Computed properties of AuCu2Pt (F-43m)

AuCu2Pt was modelled from AgCu2Al (F-43m; itself made from Cu3Al by substitution) by replacing Al by Ti, then replacing Ag by Au, then replacing Ti by Pt.

We optimised the atoms and lattice with plane-wave PBE in Quantum ESPRESSO, keeping the symmetry. For comparison we relaxed it with the machine-learned potential SevenNet-l3i5 and rVV10 (VASP).

Computing times, on virtual CPUs of a shared server
Method | k-points | One run
PBE (Quantum ESPRESSO) | 10×10×10 | 1.7 min on 4 CPUs
rVV10 (VASP) | 10×10×10 | not given
r2SCAN+rVV10 (VASP) | 10×10×10 | not given
SevenNet-l3i5 | n/a | under 1 s on 1 CPU
One run is the wall time to compute the 4-atom cell from scratch, at fixed geometry with those k-points, plus any analysis of its bands, orbitals and charges, which differs between methods.

A machine-learned potential finds that this structure, once disturbed, distorts and gains at least 74 meV per atom. The density of states is a broadened average over interpolated bands, and can be 20% or more from the value at the Fermi level itself. The Fermi velocity is from interpolated bands, which at times puts it 10 to 20% too low.

The crystal is cubic (F-43m). Its primitive cell in POSCAR format:
AuCu2Pt
1.0
0 3.0885 3.0885
3.0885 0 3.0885
3.0885 3.0885 0
Pt Cu Au
1 2 1
Direct
0 0 0
0.5 0.5 0.5
0.25 0.25 0.25
0.75 0.75 0.75

At 0 K, SevenNet-l3i5 finds it unstable against strain.

Property | PBE | SevenNet-l3i5 | rVV10
Formation energy (eV/atom) | 0.011 | 0.037 | 0.023
Volume per atom (Å³) | 14.73 | 14.80 | 15.24
Density of states at E_F (states/eV per atom) | 0.35 | n/a | 0.36
Mean Fermi velocity (10⁵ m/s) | 7.6 | n/a | 7.3

It has no band gap in PBE. The force field EAM disagrees on the volume per atom, giving 13.57 Å³.